Crystal record: TiPdSi2 (Pmc21)

The starting structure is that of TiSi (Pnma), with 1/2 of the Ti replaced by Pd in one ordered arrangement.

Method
VASP relaxed the cell in PBEsol, with PBE PAW potentials (Si, Ti_sv, Pd), a 450 eV cutoff, Gaussian smearing of 0.1 eV. A copy was also relaxed with the machine-learned potential SevenNet-l3i5, r2SCAN (our DFT code) and PBE (our DFT code).

Computing times, on virtual CPUs of a shared Intel Xeon (Granite Rapids) server
Method | k-points | One run
PBEsol (VASP) | 9×7×5 | not given
PBE (our DFT code) | 9×7×5 | 25 s on 1 CPU
r2SCAN (our DFT code) | 9×7×5 | 79 s on 1 CPU
SevenNet-l3i5 | n/a | under 1 s on 1 CPU
One run is the wall time to compute the 8-atom cell from scratch, at fixed geometry with those k-points, plus any analysis of its bands, orbitals and charges, which differs between methods.

The density of states is a broadened average over interpolated bands, and can be 20% or more from the value at the Fermi level itself.

Properties
Formation energy (eV/atom): PBEsol gives −0.559, SevenNet-l3i5 gives −0.506, r2SCAN gives −0.477, PBE gives −0.488
Volume per atom (Å³): PBEsol gives 14.47, SevenNet-l3i5 gives 14.97, r2SCAN gives 14.75, PBE gives 14.99
Bulk modulus (GPa): SevenNet-l3i5 gives 108
Density of states at E_F (states/eV per atom): PBEsol gives 0.43, r2SCAN gives 0.39, PBE gives 0.44

It has no band gap in PBEsol, and the states at the Fermi level are mainly Ti d.

Stability
At 0 K, SevenNet-l3i5 finds it unstable, with imaginary vibration in a supercell of 64 atoms (down to 31i cm⁻¹).

Structure
The crystal is orthorhombic (Pmc21). Its primitive cell in extended XYZ format, in Å:
8
Lattice="0 3.7287 0 0 0 4.7575 6.5238 0 0" pbc="T T T"
Si 3.589 0 2.816
Si 2.948 1.864 4.269
Si 6.21 1.864 0.489
Si 0.327 0 1.941
Ti 4.404 0 0.51
Ti 1.142 0 4.248
Pd 2.107 1.864 1.796
Pd 5.369 1.864 2.962